Computed properties of VSn2Pt2Se10 (P-3m1)

The starting structure is that of PtSe2 (P-3m1), with 2/5 of the Pt replaced by Sn and 1/5 of the Pt replaced by V in one ordered arrangement.

VASP relaxed the cell in rev-vdW-DF2, with PBE PAW potentials (V_sv, Se, Sn_d, Pt), a 500 eV cutoff, Gaussian smearing of 0.1 eV. That geometry also served for r2SCAN+D3(BJ) (VASP) and TASK (VASP).

Computing times, on virtual CPUs of a shared Intel Xeon server
Method | k-points | One run
rev-vdW-DF2 (VASP) | 9×9×1 | not given
r2SCAN+D3(BJ) (VASP) | 9×9×1 | not given
TASK (VASP) | 9×9×1 | not given
PBEsol+DMFT (w2dynamics) | 10×10×1 | 11 min on 8 CPUs
One run is the wall time to compute the 15-atom cell from scratch, at fixed geometry with those k-points, plus any analysis of its bands, orbitals and charges, which differs between methods. DMFT's k-points and times are for primitive cells, which can have fewer atoms, and one run covers its bands and all the iterations of its loop.

TASK is a meta-GGA for band gaps, whose exchange depends strongly on the kinetic energy density, with LDA correlation. The density of states is a broadened average over interpolated bands, and can be 20% or more from the value at the Fermi level itself. The spins were started parallel, and another order may lie lower.

The crystal is trigonal (P-3m1). Its primitive cell in extended XYZ format, in Å:
15
Lattice="3.7686 0 0 -1.8843 3.2637 0 0 0 27.7934" pbc="T T T"
V 0 0 13.897
Se 1.884 1.088 23.982
Se 0 2.176 21.29
Se 1.884 1.088 1.213
Se 0 2.176 26.58
Se 1.884 1.088 6.503
Se 0 2.176 3.811
Se 1.884 1.088 12.524
Se 0 2.176 9.777
Se 1.884 1.088 18.017
Se 0 2.176 15.269
Sn 0 0 19.642
Sn 0 0 8.151
Pt 0 0 25.29
Pt 0 0 2.503

Property | Method and value
Formation energy (eV/atom) | rev-vdW-DF2 gives −0.390
Spin moment per atom (μB) | rev-vdW-DF2 gives 0.08, r2SCAN+D3(BJ) gives 0.08, TASK gives 0.08
Volume per atom (Å³) | rev-vdW-DF2 gives 22.79
Density of states within 0.4 eV of E_F (states/eV per atom) | rev-vdW-DF2 gives 0.34, r2SCAN+D3(BJ) gives 0.27, TASK gives 0.23

It has no band gap in rev-vdW-DF2, and the states at the Fermi level are mainly V d and Se p. The hybrid HSE06+D3(BJ) in the program VASP has no result, as it failed a test of convergence. Dynamical mean-field theory (PBEsol+DMFT in w2dynamics; U = 4.9 eV and J = 0.64 eV on V d; a static U of 3 eV on Se p) describes the paramagnet at 600 K. Such results depend on U and J, and some true Mott insulators stay metals. The paramagnet is a metal whose carriers scatter strongly off the large moments of V, so no mass enhancement is given. It has unscreened d moments of up to 2.4 μB.